Relaxed structures: SnGeO4

Biaxial strain was applied to SnGeO4 in the (001) plane. Positive strain is tensile. Indices refer to the conventional cell of the ordered crystal (Cmmm). On the tetragonal axes of the simpler crystal in which Ge and Sn aren't told apart, (001) is of the type {001}. The atoms and the rest of the lattice relaxed, so that the only stress is the imposed one.

SnGeO4 (Cmmm), -0.5% biaxial strain in the (001) plane, relaxed in PBEsol (VASP):
{"group": "Cmmm", "cell": {"a": 6.419, "b": 6.529, "c": 3.071}, "sites": [["Ge", "2c", 0, 0.5, 0.5], ["O", "4h", 0.2082, 0, 0.5], ["O", "4i", 0, 0.3168, 0], ["Sn", "2a", 0, 0, 0]]}

SnGeO4 (Cmmm), +0.5% biaxial strain in the (001) plane, relaxed in PBEsol (VASP):
{"group": "Cmmm", "cell": {"a": 6.483, "b": 6.595, "c": 3.05}, "sites": [["Ge", "2c", 0, 0.5, 0.5], ["O", "4h", 0.208, 0, 0.5], ["O", "4i", 0, 0.3172, 0], ["Sn", "2a", 0, 0, 0]]}

SnGeO4 (Cmmm), +1% biaxial strain in the (001) plane, other dimensions held, relaxed in PBEsol (VASP):
{"group": "Cmmm", "cell": {"a": 6.515, "b": 6.628, "c": 3.06}, "sites": [["Ge", "2c", 0, 0.5, 0.5], ["O", "4h", 0.2076, 0, 0.5], ["O", "4i", 0, 0.3175, 0], ["Sn", "2a", 0, 0, 0]]}
